Relaxed structures: B3N2P

Biaxial strain was applied to B3N2P in the (100) plane. Positive strain is tensile. Indices refer to the conventional cell of the ordered crystal (I-4m2). The atoms and the rest of the lattice relaxed, so that the only stress is the imposed one.

B3N2P (I-4m2), -2% biaxial strain in the (100) plane, relaxed in PBEsol (Quantum ESPRESSO):
{"group": "Imm2", "cell": {"a": 2.717, "b": 2.792, "c": 11.624}, "sites": [["B", "2a", 0, 0, 0.1439], ["B", "2a", 0, 0, 0.5002], ["B", "2a", 0, 0, 0.8553], ["N", "2b", 0, 0.5, 0.0722], ["N", "2b", 0, 0.5, 0.4281], ["P", "2b", 0, 0.5, 0.7504]]}

B3N2P (I-4m2), -2% biaxial strain in the (100) plane, relaxed in AM05 (VASP):
{"group": "Imm2", "cell": {"a": 2.715, "b": 2.789, "c": 11.622}, "sites": [["B", "2a", 0, 0, 0.1437], ["B", "2a", 0, 0, 0.5002], ["B", "2a", 0, 0, 0.8554], ["N", "2b", 0, 0.5, 0.0722], ["N", "2b", 0, 0.5, 0.4282], ["P", "2b", 0, 0.5, 0.7504]]}

B3N2P (I-4m2), -1% biaxial strain in the (100) plane, relaxed in PBEsol (Quantum ESPRESSO):
{"group": "Imm2", "cell": {"a": 2.745, "b": 2.782, "c": 11.743}, "sites": [["B", "2b", 0, 0.5, 0.1444], ["B", "2b", 0, 0.5, 0.5001], ["B", "2b", 0, 0.5, 0.8553], ["N", "2a", 0, 0, 0.0722], ["N", "2a", 0, 0, 0.4279], ["P", "2a", 0, 0, 0.7502]]}

B3N2P (I-4m2), -1% biaxial strain in the (100) plane, relaxed in AM05 (VASP):
{"group": "Imm2", "cell": {"a": 2.742, "b": 2.779, "c": 11.74}, "sites": [["B", "2b", 0, 0.5, 0.1442], ["B", "2b", 0, 0.5, 0.5001], ["B", "2b", 0, 0.5, 0.8554], ["N", "2a", 0, 0, 0.0722], ["N", "2a", 0, 0, 0.4279], ["P", "2a", 0, 0, 0.7502]]}

B3N2P (I-4m2), +1% biaxial strain in the (100) plane, relaxed in PBEsol (Quantum ESPRESSO):
{"group": "Imm2", "cell": {"a": 2.764, "b": 2.8, "c": 11.98}, "sites": [["B", "2a", 0, 0, 0.1448], ["B", "2a", 0, 0, 0.5001], ["B", "2a", 0, 0, 0.8549], ["N", "2b", 0, 0.5, 0.0723], ["N", "2b", 0, 0.5, 0.4277], ["P", "2b", 0, 0.5, 0.7502]]}

B3N2P (I-4m2), +1% biaxial strain in the (100) plane, relaxed in AM05 (VASP):
{"group": "Imm2", "cell": {"a": 2.762, "b": 2.798, "c": 11.977}, "sites": [["B", "2b", 0, 0.5, 0.1447], ["B", "2b", 0, 0.5, 0.5001], ["B", "2b", 0, 0.5, 0.855], ["N", "2a", 0, 0, 0.0723], ["N", "2a", 0, 0, 0.4277], ["P", "2a", 0, 0, 0.7502]]}

B3N2P (I-4m2), +2% biaxial strain in the (100) plane, relaxed in PBEsol (Quantum ESPRESSO):
{"group": "Imm2", "cell": {"a": 2.757, "b": 2.828, "c": 12.099}, "sites": [["B", "2a", 0, 0, 0.145], ["B", "2a", 0, 0, 0.5003], ["B", "2a", 0, 0, 0.8545], ["N", "2b", 0, 0.5, 0.0724], ["N", "2b", 0, 0.5, 0.4275], ["P", "2b", 0, 0.5, 0.7503]]}

B3N2P (I-4m2), +2% biaxial strain in the (100) plane, relaxed in AM05 (VASP):
{"group": "Imm2", "cell": {"a": 2.754, "b": 2.825, "c": 12.096}, "sites": [["B", "2b", 0, 0.5, 0.1448], ["B", "2b", 0, 0.5, 0.5003], ["B", "2b", 0, 0.5, 0.8547], ["N", "2a", 0, 0, 0.0724], ["N", "2a", 0, 0, 0.4276], ["P", "2a", 0, 0, 0.7503]]}

B3N2P (I-4m2), +2% biaxial strain in the (100) plane, other dimensions held, relaxed in PBEsol (Quantum ESPRESSO):
{"group": "Imm2", "cell": {"a": 2.773, "b": 2.828, "c": 12.099}, "sites": [["B", "2a", 0, 0, 0.1451], ["B", "2a", 0, 0, 0.5002], ["B", "2a", 0, 0, 0.8545], ["N", "2b", 0, 0.5, 0.0724], ["N", "2b", 0, 0.5, 0.4275], ["P", "2b", 0, 0.5, 0.7502]]}

B3N2P (I-4m2), +2% biaxial strain in the (100) plane, other dimensions held, relaxed in AM05 (VASP):
{"group": "Imm2", "cell": {"a": 2.77, "b": 2.825, "c": 12.096}, "sites": [["B", "2b", 0, 0.5, 0.1449], ["B", "2b", 0, 0.5, 0.5002], ["B", "2b", 0, 0.5, 0.8547], ["N", "2a", 0, 0, 0.0724], ["N", "2a", 0, 0, 0.4276], ["P", "2a", 0, 0, 0.7502]]}
